Relaxed structures: Ta3NbN4

In Ta3NbN4, one Ta atom in 12 (site 2 of 3) was replaced by Zr or Mo. All runs used one cell of 32 atoms, in which the atoms and the lattice relaxed.

Zr substituting for Ta (site 2 of 3) in Ta3NbN4 (Pmm2), 1 in 12, relaxed in PBE (Quantum ESPRESSO):
{"group": "Fmm2", "cell": {"a": 11.592, "b": 11.852, "c": 10.265}, "sites": [["N", "8d", 0.1255, 0, 0.0844], ["N", "8d", 0.1287, 0, 0.5811], ["N", "16e", 0.1253, 0.1248, 0.3319], ["N", "16e", 0.1258, 0.2497, 0.5848], ["N", "16e", 0.1279, 0.1276, 0.834], ["Nb", "8c", 0, 0.1252, 0.4995], ["Nb", "8c", 0, 0.1259, 0.0014], ["Ta", "4a", 0, 0, 0.2494], ["Ta", "8b", 0.25, 0.25, 0.2506], ["Ta", "8c", 0, 0.249, 0.2496], ["Ta", "8d", 0.2498, 0, 0.2498], ["Ta", "16e", 0.2499, 0.125, 0.9997], ["Zr", "4a", 0, 0, 0.7497]]}

Mo substituting for Ta (site 2 of 3) in Ta3NbN4 (Pmm2), 1 in 12, relaxed in PBE (Quantum ESPRESSO):
{"group": "Fmm2", "cell": {"a": 11.55, "b": 11.793, "c": 10.223}, "sites": [["Mo", "4a", 0, 0, 0.7496], ["N", "8d", 0.1253, 0, 0.5837], ["N", "8d", 0.126, 0, 0.0845], ["N", "16e", 0.1245, 0.1253, 0.8327], ["N", "16e", 0.1249, 0.1251, 0.3321], ["N", "16e", 0.1253, 0.25, 0.0844], ["Nb", "8c", 0, 0.1243, 0.5007], ["Nb", "8c", 0, 0.1251, 0.9995], ["Ta", "4a", 0, 0, 0.2493], ["Ta", "8b", 0.25, 0.25, 0.2497], ["Ta", "8c", 0, 0.249, 0.7501], ["Ta", "8d", 0.2491, 0, 0.75], ["Ta", "16e", 0.2499, 0.125, 0.5002]]}
